Magnetic moments of KCaCrF6 (P321)

The starting structure is that of NaCaAlF6 (P321), with Al replaced by Cr, and Na replaced by K.

VASP relaxed the atoms and the lattice in PBE+U, with PBE PAW potentials (F, K_sv, Ca_pv, Cr_pv), a 520 eV cutoff, Gaussian smearing of 0.05 eV, U = 3.7 eV on Cr d and 3×3×4 k-points along the computed cell's own vectors. r2SCAN was run once at that geometry, with no U, from the same starting spins. Its potential for Cr has the 3p shell in the core. The spins are collinear and spin–orbit coupling is left out, so no moment has an orbital part. An atom's moment is the part within a sphere round it, so the atoms' moments needn't add up to the cell's. In a test, such moments on V to Ni lay typically 0.2 to 0.4 μB from measured ordered moments. In a test, a search of spin orders like the one below ended with antiparallel spins for three in four known antiferromagnets, and with parallel ones for seven in eight ferromagnets.

Computing times, on virtual CPUs of a shared Intel Xeon server
Method | k-points | Work | Runs | Total CPU time
PBE+U (VASP) | 3×3×4 | 1 cell of 27 atoms, relaxed | 4 | 2.8 h
r2SCAN (VASP) | 3×3×4 | 1 cell of 27 atoms, fixed geometry | 1 | 93 min
A total includes any relaxation, mostly from another method's geometry, and further runs for band edges, spin states, other properties or references, whose cells and meshes can differ.

The PBE+U formation energy is against the pure elements, each relaxed by the same method but with no U on Cr. It includes the fitted corrections of Wang et al. (2021) that the Materials Project uses: −0.462 eV for each F and −1.999 eV for each Cr. In a test on known compounds, such values lay typically 0.05 eV per atom from measured enthalpies, and over 0.18 in one case of ten. It doesn't show whether the crystal is stable against other compounds.

The crystal is trigonal (P321). Its 27-atom cell in extended XYZ format, in Å:
27
Lattice="9.6878 0 0 -4.8439 8.3899 0 0 0 5.3302" pbc="T T T"
F 6.332 2.269 1.514
F 4.557 4.349 1.514
F 3.643 1.772 1.514
F 1.488 6.121 3.816
F -0.287 4.04 3.816
F -1.201 6.618 3.816
F 1.365 4.797 1.461
F 0.007 7.174 1.461
F -1.373 4.809 1.461
F 8.376 1.009 4.284
F 4.626 6.75 4.284
F 1.529 0.631 4.284
F 3.532 7.381 1.046
F -0.218 1.64 1.046
F -3.315 7.758 1.046
F 3.471 3.581 3.869
F 4.851 1.216 3.869
F 6.209 3.593 3.869
K -3.414 5.914 2.665
K 6.829 0 2.665
K 1.43 2.476 2.665
Ca 3.073 5.323 0
Ca -1.77 3.066 0
Ca 3.541 0 0
Cr 4.844 2.797 2.689
Cr 0 5.593 2.641
Cr 0 0 0

Spin moments in μB, in the same order of atoms:
PBE+U: 0.00 0.00 0.00 0.00 0.00 0.00 0.00 0.00 0.00 0.00 0.00 0.00 0.00 0.00 0.00 0.00 0.00 0.00 0.00 0.00 0.00 0.00 0.00 0.00 2.91 2.91 2.91
r2SCAN: 0.01 0.01 0.01 0.01 0.01 0.01 0.01 0.01 0.01 0.01 0.01 0.01 0.01 0.01 0.01 0.01 0.01 0.01 0.00 0.00 0.00 0.00 0.00 0.00 2.87 2.87 2.87

Property | Method and value
Net spin moment of the 27-atom cell | PBE+U gives 9.00 μB, r2SCAN gives 9.00 μB
Formation energy | PBE+U gives −3.462 eV/atom
Volume | PBE+U gives 16.05 Å³ per atom

In PBE+U the state given has parallel spins, and a gap at the computed k-points. Its spins started with sizes of 4 μB on Cr. The crystal was first relaxed from a start with parallel spins, and two other patterns of signs were then tried at that geometry. The first state is the one given. The nearest other had antiparallel spins that don't cancel, with a net moment of 3.00 μB for this cell, and lay within 1 meV per atom of Cr of it, above or below. So small a difference leaves the true order open. The relaxation kept the symmetry of the atoms and their starting spins. Any distortions of under 0.02 Å were then averaged out.